Relaxed structures: Y2Pd3ZnSi4

In Y2Pd3ZnSi4, one Pd atom in 12 (5-fold site) was replaced by Fe, Ni or Cu. All runs used one cell of 40 atoms, in which the atoms and the lattice relaxed.

Fe substituting for Pd (5-fold site) in Y2Pd3ZnSi4 (P-4m2), 1 in 12, relaxed in r2SCAN:
40
Lattice="0 8.1709 0 -8.1813 0 0 -4.0906 -4.0854 10.1126" pbc="T T T"
Si -6.135 -0.004 1.419
Si -2.047 -0.004 1.419
Si -6.135 4.089 1.419
Si -2.047 4.089 1.419
Y -8.181 2.043 2.532
Y -4.091 6.128 2.531
Y -4.091 2.043 2.571
Y -8.181 6.128 2.569
Pd -6.142 0.006 3.804
Pd -2.039 0.006 3.804
Pd -6.142 4.08 3.804
Pd -2.039 4.08 3.804
Si -6.099 -2.043 5.063
Si -2.082 -2.043 5.063
Si -4.091 -0.037 5.061
Si -8.181 0.16 5.126
Si -10.067 2.043 5.13
Si -6.295 2.043 5.13
Si -8.181 3.926 5.126
Si -4.091 4.122 5.061
Pd -8.181 -2.043 6.252
Fe -8.181 2.043 6.342
Pd -4.091 2.043 6.253
Pd -4.091 -2.043 6.363
Y -10.205 0.022 7.549
Y -6.158 0.022 7.549
Y -10.205 4.063 7.549
Y -6.158 4.063 7.549
Si -8.181 2.043 8.573
Si -8.181 -2.043 8.663
Si -4.091 -2.043 8.714
Si -4.091 2.043 8.666
Zn -10.212 -2.043 10.11
Zn -6.151 -2.043 10.11
Pd -8.181 0.01 10.098
Pd -4.091 0.007 10.108
Zn -10.209 2.043 10.095
Zn -6.153 2.043 10.095
Pd -8.181 4.075 10.098
Pd -4.091 4.078 10.108

Fe substituting for Pd (5-fold site) in Y2Pd3ZnSi4 (P-4m2), 1 in 12, relaxed in PBEsol:
40
Lattice="0 8.1252 0 -8.1338 0 0 -4.0669 -4.0626 10.0289" pbc="T T T"
Zn -6.09 2.031 -0.001
Zn -2.043 2.031 -0.001
Si -6.1 -0.004 1.406
Si -2.034 -0.004 1.406
Si -6.1 4.067 1.406
Si -2.034 4.067 1.406
Y -8.134 2.031 2.522
Y -4.067 2.031 2.55
Y -8.134 6.094 2.548
Y -4.067 6.094 2.515
Pd -6.106 0.005 3.769
Pd -2.028 0.005 3.769
Pd -6.106 4.057 3.769
Pd -2.028 4.057 3.769
Si -6.079 -2.031 5.018
Si -2.055 -2.031 5.018
Si -4.067 -0.021 5.016
Si -4.067 4.084 5.016
Si -8.134 0.136 5.086
Si -10.031 2.031 5.089
Si -6.236 2.031 5.089
Si -8.134 3.926 5.086
Pd -8.134 -2.031 6.22
Pd -4.067 2.031 6.222
Pd -4.067 -2.031 6.295
Fe -8.134 2.031 6.273
Y -10.146 0.021 7.486
Y -6.121 0.021 7.486
Y -10.146 4.042 7.486
Y -6.121 4.042 7.486
Si -8.134 2.031 8.495
Si -8.134 -2.031 8.601
Si -4.067 -2.031 8.632
Si -4.067 2.031 8.603
Pd -8.134 0.014 10.015
Pd -4.067 0.004 10.024
Zn -10.145 2.031 10.011
Zn -6.122 2.031 10.011
Pd -8.134 4.048 10.015
Pd -4.067 4.058 10.024

Fe substituting for Pd (5-fold site) in Y2Pd3ZnSi4 (P-4m2), 1 in 12, relaxed in HSE06:
40
Lattice="0 8.1759 0 -8.1867 0 0 -4.0934 -4.088 10.0802" pbc="T T T"
Si -6.139 -0.004 1.433
Si -2.048 -0.004 1.433
Si -6.139 4.092 1.433
Si -2.048 4.092 1.433
Y -8.187 2.044 2.534
Y -4.093 6.132 2.542
Y -4.093 2.044 2.575
Y -8.187 6.132 2.569
Pd -6.147 0.006 3.813
Pd -2.04 0.006 3.813
Pd -6.147 4.082 3.813
Pd -2.04 4.082 3.813
Si -4.093 -0.041 5.049
Si -4.093 4.129 5.049
Si -6.098 -2.044 5.051
Si -2.089 -2.044 5.051
Si -8.187 0.17 5.111
Si -10.065 2.044 5.116
Si -6.308 2.044 5.116
Si -8.187 3.918 5.111
Pd -8.187 -2.044 6.203
Pd -4.093 2.044 6.207
Pd -4.093 -2.044 6.334
Fe -8.187 2.044 6.309
Y -10.21 0.024 7.506
Y -6.164 0.024 7.506
Y -10.21 4.064 7.506
Y -6.164 4.064 7.506
Si -8.187 2.044 8.527
Si -8.187 -2.044 8.613
Si -4.093 2.044 8.619
Si -4.093 -2.044 8.675
Zn -10.216 -2.044 10.077
Zn -6.158 -2.044 10.077
Pd -8.187 0.007 10.067
Pd -4.093 0.008 10.074
Zn -10.213 2.044 10.06
Zn -6.161 2.044 10.06
Pd -8.187 4.081 10.067
Pd -4.093 4.08 10.074

Ni substituting for Pd (5-fold site) in Y2Pd3ZnSi4 (P-4m2), 1 in 12, relaxed in r2SCAN:
40
Lattice="0 8.1432 0 -8.1447 0 0 -4.0724 -4.0716 10.1796" pbc="T T T"
Si -6.106 -0.001 1.432
Si -2.038 -0.001 1.432
Si -6.106 4.072 1.432
Si -2.038 4.072 1.432
Y -8.145 2.036 2.495
Y -4.072 2.036 2.561
Y -8.145 6.107 2.561
Y -4.072 6.107 2.553
Pd -6.13 0.021 3.825
Pd -2.015 0.021 3.825
Pd -6.13 4.05 3.825
Pd -2.015 4.05 3.825
Si -4.072 -0.034 5.085
Si -4.072 4.106 5.085
Si -6.074 6.107 5.084
Si -2.071 6.107 5.084
Si -8.145 0.138 5.173
Si -10.043 2.036 5.17
Si -6.246 2.036 5.17
Si -8.145 3.933 5.173
Pd -8.145 -2.036 6.304
Pd -4.072 2.036 6.306
Pd -4.072 -2.036 6.404
Ni -8.145 2.036 6.432
Y -10.165 0.017 7.606
Y -6.125 0.017 7.606
Y -10.165 4.055 7.606
Y -6.125 4.055 7.606
Si -8.145 -2.036 8.714
Si -8.145 2.036 8.685
Si -4.072 2.036 8.717
Si -4.072 -2.036 8.769
Zn -10.16 -2.036 10.168
Zn -6.129 -2.036 10.168
Pd -8.145 0.002 10.164
Pd -4.072 0.02 10.168
Zn -10.172 2.036 10.167
Zn -6.117 2.036 10.167
Pd -8.145 4.069 10.164
Pd -4.072 4.052 10.168

Ni substituting for Pd (5-fold site) in Y2Pd3ZnSi4 (P-4m2), 1 in 12, relaxed in PBEsol:
40
Lattice="0 8.0991 0 -8.1009 0 0 -4.0505 -4.0495 10.0904" pbc="T T T"
Si -6.074 -0.001 1.419
Si -2.027 -0.001 1.419
Si -6.074 4.05 1.419
Si -2.027 4.05 1.419
Y -8.101 2.025 2.487
Y -4.05 2.025 2.543
Y -8.101 6.074 2.544
Y -4.05 6.074 2.54
Pd -6.098 0.022 3.789
Pd -2.003 0.022 3.789
Pd -6.098 4.028 3.789
Pd -2.003 4.028 3.789
Si -4.05 -0.023 5.037
Si -4.05 4.073 5.037
Si -6.052 6.074 5.036
Si -2.049 6.074 5.036
Si -8.101 0.122 5.127
Si -10.004 2.025 5.125
Si -6.198 2.025 5.125
Si -8.101 3.927 5.127
Pd -8.101 -2.025 6.263
Pd -4.05 -2.025 6.336
Pd -4.05 2.025 6.264
Ni -8.101 2.025 6.369
Y -10.111 0.016 7.533
Y -6.091 0.016 7.533
Y -10.111 4.033 7.533
Y -6.091 4.033 7.533
Si -8.101 -2.025 8.644
Si -8.101 2.025 8.607
Si -4.05 2.025 8.646
Si -4.05 -2.025 8.685
Zn -10.11 -2.025 10.079
Zn -6.092 -2.025 10.079
Pd -8.101 0.005 10.075
Pd -4.05 0.016 10.08
Zn -10.116 2.025 10.078
Zn -6.086 2.025 10.078
Pd -8.101 4.044 10.075
Pd -4.05 4.034 10.08

Ni substituting for Pd (5-fold site) in Y2Pd3ZnSi4 (P-4m2), 1 in 12, relaxed in HSE06:
40
Lattice="0 8.1443 0 -8.1463 0 0 -4.0731 -4.0721 10.157" pbc="T T T"
Si -6.108 -0.001 1.446
Si -2.039 -0.001 1.446
Si -6.108 4.073 1.446
Si -2.039 4.073 1.446
Y -8.146 2.036 2.504
Y -4.073 2.036 2.565
Y -8.146 6.108 2.564
Y -4.073 6.108 2.561
Pd -6.131 0.021 3.833
Pd -2.015 0.021 3.833
Pd -6.131 4.051 3.833
Pd -2.015 4.051 3.833
Si -4.073 -0.035 5.076
Si -4.073 4.107 5.076
Si -6.074 6.108 5.073
Si -2.072 6.108 5.073
Si -8.146 0.136 5.163
Si -10.048 2.036 5.16
Si -6.244 2.036 5.16
Si -8.146 3.937 5.163
Pd -8.146 -2.036 6.272
Pd -4.073 2.036 6.275
Pd -4.073 -2.036 6.377
Ni -8.146 2.036 6.402
Y -10.168 0.015 7.575
Y -6.124 0.015 7.575
Y -10.168 4.057 7.575
Y -6.124 4.057 7.575
Si -8.146 2.036 8.65
Si -8.146 -2.036 8.677
Si -4.073 -2.036 8.734
Si -4.073 2.036 8.682
Zn -10.161 -2.036 10.145
Zn -6.132 -2.036 10.145
Pd -8.146 0 10.141
Pd -4.073 0.021 10.144
Zn -10.174 2.036 10.144
Zn -6.119 2.036 10.144
Pd -8.146 4.072 10.141
Pd -4.073 4.051 10.144

Cu substituting for Pd (5-fold site) in Y2Pd3ZnSi4 (P-4m2), 1 in 12, relaxed in r2SCAN:
40
Lattice="0 8.129 0 -8.1269 0 0 -4.0635 -4.0645 10.2519" pbc="T T T"
Pd -4.063 0.016 -0.001
Pd -4.063 4.049 -0.001
Zn -6.108 6.097 0.008
Zn -2.019 6.097 0.008
Si -6.098 0.004 1.441
Si -2.029 0.004 1.441
Si -6.098 4.061 1.441
Si -2.029 4.061 1.441
Y -8.127 2.032 2.488
Y -4.063 2.032 2.562
Y -8.127 6.097 2.56
Y -4.063 6.097 2.566
Pd -6.12 0.025 3.839
Pd -2.007 0.025 3.839
Pd -6.12 4.039 3.839
Pd -2.007 4.039 3.839
Si -4.063 -0.029 5.111
Si -4.063 4.093 5.111
Si -6.067 6.097 5.107
Si -2.06 6.097 5.107
Si -8.127 0.104 5.187
Si -10.056 2.032 5.185
Si -6.198 2.032 5.185
Si -8.127 3.961 5.187
Pd -8.127 -2.032 6.367
Pd -4.063 -2.032 6.439
Pd -4.063 2.032 6.368
Cu -8.127 2.032 6.564
Y -10.145 0.014 7.667
Y -6.109 0.014 7.667
Y -10.145 4.051 7.667
Y -6.109 4.051 7.667
Si -8.127 -2.032 8.781
Si -4.063 -2.032 8.816
Si -8.127 2.032 8.844
Si -4.063 2.032 8.781
Zn -10.143 -2.032 10.23
Zn -6.111 -2.032 10.23
Pd -4.063 0.019 10.23
Pd -4.063 4.046 10.23

Cu substituting for Pd (5-fold site) in Y2Pd3ZnSi4 (P-4m2), 1 in 12, relaxed in PBEsol:
40
Lattice="0 8.0801 0 -8.0763 0 0 -4.0381 -4.0401 10.1777" pbc="T T T"
Pd -4.038 0.015 0
Pd -4.038 4.026 0
Zn -6.071 6.06 0.009
Zn -2.006 6.06 0.009
Si -6.06 0.005 1.431
Si -2.016 0.005 1.431
Si -6.06 4.036 1.431
Si -2.016 4.036 1.431
Y -8.076 2.02 2.474
Y -4.038 2.02 2.545
Y -8.076 6.06 2.544
Y -4.038 6.06 2.55
Pd -6.083 0.026 3.806
Pd -1.993 0.026 3.806
Pd -6.083 4.014 3.806
Pd -1.993 4.014 3.806
Si -4.038 -0.021 5.071
Si -10.001 2.02 5.149
Si -6.152 2.02 5.149
Si -4.038 4.061 5.071
Si -6.037 6.06 5.068
Si -2.039 6.06 5.068
Si -8.076 0.095 5.152
Si -8.076 3.945 5.152
Pd -8.076 -2.02 6.335
Pd -4.038 2.02 6.334
Pd -4.038 -2.02 6.387
Cu -8.076 2.02 6.519
Y -10.081 0.014 7.609
Y -6.072 0.014 7.609
Y -10.081 4.026 7.609
Y -6.072 4.026 7.609
Si -8.076 -2.02 8.72
Si -4.038 -2.02 8.746
Si -4.038 2.02 8.719
Si -8.076 2.02 8.782
Zn -10.083 -2.02 10.156
Zn -6.07 -2.02 10.156
Pd -4.038 0.015 10.155
Pd -4.038 4.025 10.155

Cu substituting for Pd (5-fold site) in Y2Pd3ZnSi4 (P-4m2), 1 in 12, relaxed in HSE06:
40
Lattice="0 8.124 0 -8.1227 0 0 -4.0614 -4.062 10.252" pbc="T T T"
Pd -4.061 0.02 0.003
Pd -4.061 4.042 0.003
Zn -6.11 6.093 0.012
Zn -2.013 6.093 0.012
Si -6.096 0.005 1.456
Si -2.027 0.005 1.456
Si -6.096 4.057 1.456
Si -2.027 4.057 1.456
Y -8.123 2.031 2.499
Y -4.061 2.031 2.574
Y -8.123 6.093 2.572
Y -4.061 6.093 2.578
Pd -6.118 0.026 3.85
Pd -2.005 0.026 3.85
Pd -6.118 4.036 3.85
Pd -2.005 4.036 3.85
Si -4.061 -0.028 5.108
Si -4.061 4.09 5.108
Si -6.063 6.093 5.105
Si -2.059 6.093 5.105
Si -8.123 0.099 5.184
Si -10.056 2.031 5.182
Si -6.189 2.031 5.182
Si -8.123 3.963 5.184
Pd -8.123 -2.031 6.351
Pd -4.061 -2.031 6.423
Pd -4.061 2.031 6.353
Cu -8.123 2.031 6.572
Y -10.14 0.012 7.655
Y -6.105 0.012 7.655
Y -10.14 4.05 7.655
Y -6.105 4.05 7.655
Si -8.123 -2.031 8.764
Si -4.061 -2.031 8.796
Si -8.123 2.031 8.849
Si -4.061 2.031 8.764
Zn -10.138 -2.031 10.228
Zn -6.108 -2.031 10.228
Pd -4.061 0.02 10.226
Pd -4.061 4.042 10.226
